Relaxed structures: TaB2

In TaB2, one Ta atom in 8 was replaced by Ti, V or Hf. All runs used one cell of 24 atoms, in which the atoms and the lattice relaxed.

Ti substituting for Ta in TaB2 (P6/mmm), 1 in 8, relaxed in r2SCAN (our DFT code):
{"group": "P6/mmm", "cell": {"a": 6.168, "c": 6.584}, "sites": [["B", "4h", "1/3", "2/3", 0.25], ["B", "12o", 0.1658, 0.3316, 0.2477], ["Ta", "1b", 0, 0, 0.5], ["Ta", "3f", 0, 0.5, 0], ["Ta", "3g", 0, 0.5, 0.5], ["Ti", "1a", 0, 0, 0]]}

Ti substituting for Ta in TaB2 (P6/mmm), 1 in 8, relaxed in PBEsol (our DFT code):
{"group": "P6/mmm", "cell": {"a": 6.158, "c": 6.539}, "sites": [["B", "4h", "1/3", "2/3", 0.2499], ["B", "12o", 0.1658, 0.3315, 0.2476], ["Ta", "1b", 0, 0, 0.5], ["Ta", "3f", 0, 0.5, 0], ["Ta", "3g", 0, 0.5, 0.5], ["Ti", "1a", 0, 0, 0]]}

Ti substituting for Ta in TaB2 (P6/mmm), 1 in 8, relaxed in TM (VASP):
{"group": "P6/mmm", "cell": {"a": 6.161, "c": 6.554}, "sites": [["B", "4h", "1/3", "2/3", 0.2499], ["B", "12o", 0.1658, 0.3316, 0.2477], ["Ta", "1b", 0, 0, 0.5], ["Ta", "3f", 0, 0.5, 0], ["Ta", "3g", 0, 0.5, 0.5], ["Ti", "1a", 0, 0, 0]]}

V substituting for Ta in TaB2 (P6/mmm), 1 in 8, relaxed in r2SCAN (our DFT code):
{"group": "P6/mmm", "cell": {"a": 6.154, "c": 6.565}, "sites": [["B", "4h", "1/3", "2/3", 0.2493], ["B", "12o", 0.1653, 0.3306, 0.2467], ["Ta", "1b", 0, 0, 0.5], ["Ta", "3f", 0, 0.5, 0], ["Ta", "3g", 0, 0.5, 0.5], ["V", "1a", 0, 0, 0]]}

V substituting for Ta in TaB2 (P6/mmm), 1 in 8, relaxed in PBEsol (our DFT code):
{"group": "P6/mmm", "cell": {"a": 6.147, "c": 6.518}, "sites": [["B", "4h", "1/3", "2/3", 0.2493], ["B", "12o", 0.1653, 0.3306, 0.2467], ["Ta", "1b", 0, 0, 0.5], ["Ta", "3f", 0, 0.5, 0], ["Ta", "3g", 0, 0.5, 0.5], ["V", "1a", 0, 0, 0]]}

V substituting for Ta in TaB2 (P6/mmm), 1 in 8, relaxed in TM (VASP):
{"group": "P6/mmm", "cell": {"a": 6.149, "c": 6.536}, "sites": [["B", "4h", "1/3", "2/3", 0.2493], ["B", "12o", 0.1653, 0.3306, 0.2467], ["Ta", "1b", 0, 0, 0.5], ["Ta", "3f", 0, 0.5, 0], ["Ta", "3g", 0, 0.5, 0.5], ["V", "1a", 0, 0, 0]]}

Hf substituting for Ta in TaB2 (P6/mmm), 1 in 8, relaxed in r2SCAN (our DFT code):
{"group": "P6/mmm", "cell": {"a": 6.191, "c": 6.649}, "sites": [["B", "4h", "1/3", "2/3", 0.2509], ["B", "12o", 0.1671, 0.3342, 0.2513], ["Hf", "1a", 0, 0, 0], ["Ta", "1b", 0, 0, 0.5], ["Ta", "3f", 0, 0.5, 0], ["Ta", "3g", 0, 0.5, 0.5]]}

Hf substituting for Ta in TaB2 (P6/mmm), 1 in 8, relaxed in PBEsol (our DFT code):
{"group": "P6/mmm", "cell": {"a": 6.182, "c": 6.601}, "sites": [["B", "4h", "1/3", "2/3", 0.2508], ["B", "12o", 0.1671, 0.3341, 0.2512], ["Hf", "1a", 0, 0, 0], ["Ta", "1b", 0, 0, 0.5], ["Ta", "3f", 0, 0.5, 0], ["Ta", "3g", 0, 0.5, 0.5]]}

Hf substituting for Ta in TaB2 (P6/mmm), 1 in 8, relaxed in TM (VASP):
{"group": "P6/mmm", "cell": {"a": 6.183, "c": 6.616}, "sites": [["B", "4h", "1/3", "2/3", 0.2509], ["B", "12o", 0.167, 0.3341, 0.2511], ["Hf", "1a", 0, 0, 0], ["Ta", "1b", 0, 0, 0.5], ["Ta", "3f", 0, 0.5, 0], ["Ta", "3g", 0, 0.5, 0.5]]}
